Relaxed structures: LaCoO3

In LaCoO3, the spins of the Co atoms were started parallel, alternating in sign from one plane of Co to the next, or absent. The atoms, the lattice and the sizes of the moments relaxed in each state.

LaCoO3 (Imma), spins ferromagnetic, relaxed in PBE (GPAW):
{"group": "Imma", "cell": {"a": 5.408, "b": 7.713, "c": 5.501}, "sites": [["Co", "4b", 0, 0, 0.5], ["La", "4e", 0, 0.25, 0.005], ["O", "4e", 0, 0.25, 0.5685], ["O", "8g", 0.25, 0.0381, 0.25]]}

LaCoO3 (Imma), spins ferromagnetic, relaxed in PBEsol (Quantum ESPRESSO):
{"group": "Imma", "cell": {"a": 5.331, "b": 7.548, "c": 5.428}, "sites": [["Co", "4b", 0, 0, 0.5], ["La", "4e", 0, 0.25, 0.003], ["O", "4e", 0, 0.25, 0.5614], ["O", "8g", 0.25, 0.0331, 0.25]]}

LaCoO3 (Imma), no spin, relaxed in PBE (GPAW):
{"group": "Imma", "cell": {"a": 5.383, "b": 7.645, "c": 5.511}, "sites": [["Co", "4b", 0, 0, 0.5], ["La", "4e", 0, 0.25, 0.0045], ["O", "4e", 0, 0.25, 0.5726], ["O", "8g", 0.25, 0.0414, 0.25]]}

LaCoO3 (Imma), no spin, relaxed in PBEsol (Quantum ESPRESSO):
{"group": "Imma", "cell": {"a": 5.303, "b": 7.517, "c": 5.428}, "sites": [["Co", "4a", 0, 0, 0], ["La", "4e", 0, 0.25, 0.4971], ["O", "4e", 0, 0.25, 0.9339], ["O", "8g", 0.25, 0.037, 0.25]]}

LaCoO3 (Imma), no spin, relaxed in r2SCAN (GPAW):
{"group": "Imma", "cell": {"a": 5.356, "b": 7.586, "c": 5.452}, "sites": [["Co", "4a", 0, 0, 0], ["La", "4e", 0, 0.25, 0.497], ["O", "4e", 0, 0.25, 0.9362], ["O", "8g", 0.25, 0.0356, 0.25]]}
